Sn2CSiO8 (Cmmm)

This crystal was derived from Sn2GeSiO8 (Cmm2; itself made from SnO2 by substitution) by replacing Ge by C.

How was it computed?
PBEsol: plane-wave DFT (VASP), gave the structure
SevenNet-0: machine-learned potential, relaxed for itself
r2SCAN: meta-GGA DFT (VASP), at the PBEsol geometry

Computing times, on virtual CPUs of a shared server
Method | k-points | One run
PBEsol (VASP) | 8×8×6 | 3.1 min on 2 CPUs
r2SCAN (VASP) | 8×8×6 | 3.6 min on 4 CPUs
SevenNet-0 | n/a | under 1 s on 1 CPU
One run is the wall time to compute the 12-atom cell from scratch, at fixed geometry with those k-points, plus any analysis of its bands, orbitals and charges, which differs between methods.

An atom moved by 1.3 Å as the cell relaxed, so its bonds may not be those that it was built with. A machine-learned potential finds that this structure, once disturbed, distorts and gains at least 54 meV per atom. The formation energy's elemental references include diamond-cubic C.

Where are the atoms?
data_Sn2CSiO8
_symmetry_space_group_name_H-M 'Cmmm'
_symmetry_Int_Tables_number 65
_cell_length_a 6.281
_cell_length_b 7.219
_cell_length_c 5.808
_cell_angle_alpha 90
_cell_angle_beta 90
_cell_angle_gamma 90
loop_
_atom_site_label
_atom_site_fract_x
_atom_site_fract_y
_atom_site_fract_z
O1 0.2013 0 0.2727
O2 0 0.3373 0
O3 0 0.2403 0.5
Si1 0 0 0.5
C1 0 0.5 0
Sn1 0 0 0
Sn2 0 0.5 0.5

What does the calculation predict?
Property | PBEsol | SevenNet-0 | r2SCAN
Band gap (eV) | 0.10 | n/a | 0.58
Formation energy (eV/atom) | −1.426 | −1.323 | n/a
Volume per atom (Å³) | 10.97 | 11.62 | n/a
Bulk modulus (GPa) | n/a | 89 | n/a

What is known of its stability?
At 0 K, SevenNet-0 finds it unstable, with imaginary vibration at the zone centre (down to 97i cm⁻¹).